Relaxed structures: MgHfRe2Fe2

One point defect at a time was put into MgHfRe2Fe2: Fe vacancy (site 1 of 3); Re vacancy (site 3 of 4). The perfect cell has 36 atoms. Its lattice was held, and the atoms relaxed.

A neutral Fe vacancy (site 1 of 3) in MgHfRe2Fe2 (Pm), 36-atom cell, spin-polarized, relaxed in PBEsol:
35
Lattice="0 8.2132 0 -7.4649 0 -4.3104 -0.0223 0 8.6595" pbc="T T T"
Re -6.207 4.107 -3.538
Mg -4.975 1.509 -2.85
Mg -4.975 6.704 -2.85
Fe -6.276 0 -0.774
Re -3.73 0 -0.761
Fe -4.967 2.055 0.066
Fe -4.967 6.158 0.066
Re -6.249 4.107 0.709
Re -3.759 4.107 0.67
Re -1.29 4.107 0.752
Re -5.012 0 1.405
Re -0.02 0 1.419
Mg -7.462 1.512 1.465
Mg -2.507 1.511 1.459
Mg -7.462 6.702 1.465
Mg -2.507 6.702 1.459
Hf -0.025 2.531 2.906
Fe -7.439 4.107 2.878
Fe -2.541 4.107 2.86
Hf -0.025 5.682 2.906
Hf -4.97 2.564 2.956
Hf -4.97 5.649 2.956
Re -6.217 0 3.581
Fe -3.789 0 3.583
Re -1.248 0 3.568
Fe -7.47 2.059 4.35
Fe -2.499 2.065 4.337
Fe -2.499 6.148 4.337
Fe -7.47 6.155 4.35
Re -1.246 4.107 5.062
Re -3.793 4.107 5.162
Re -2.52 0 5.755
Hf -2.447 2.524 7.25
Hf -2.447 5.689 7.25
Fe -1.295 0 7.892

A neutral Re vacancy (site 3 of 4) in MgHfRe2Fe2 (Pm), 36-atom cell, spin-polarized, relaxed in PBEsol:
35
Lattice="0 8.2132 0 -7.4649 0 -4.3104 -0.0223 0 8.6595" pbc="T T T"
Re -6.214 4.107 -3.578
Mg -4.974 1.518 -2.859
Mg -4.974 6.695 -2.859
Re -7.441 0 -2.812
Fe -4.981 4.107 -1.478
Hf -2.46 2.538 -1.407
Hf -7.441 2.551 -1.404
Hf -7.441 5.662 -1.404
Hf -2.46 5.675 -1.407
Fe -6.245 0 -0.829
Re -3.707 0 -0.794
Fe -1.283 0 -0.739
Fe -4.978 2.034 0.038
Fe -0.011 2.028 0.037
Fe -4.978 6.179 0.038
Fe -0.011 6.185 0.037
Re -3.733 4.107 0.719
Re -1.265 4.107 0.745
Re -6.246 4.107 0.755
Re -5.007 0 1.425
Mg -2.483 1.49 1.508
Mg -2.483 6.723 1.508
Fe -2.504 4.107 2.84
Hf -4.987 2.546 2.911
Fe -7.47 4.107 2.873
Hf -4.987 5.667 2.911
Re -6.228 0 3.604
Fe -3.781 0 3.595
Fe -2.544 2.051 4.387
Fe -2.544 6.162 4.387
Re -3.758 4.107 5.073
Re -1.237 4.107 5.052
Re -2.532 0 5.653
Mg -0.026 1.495 5.771
Mg -0.026 6.718 5.771
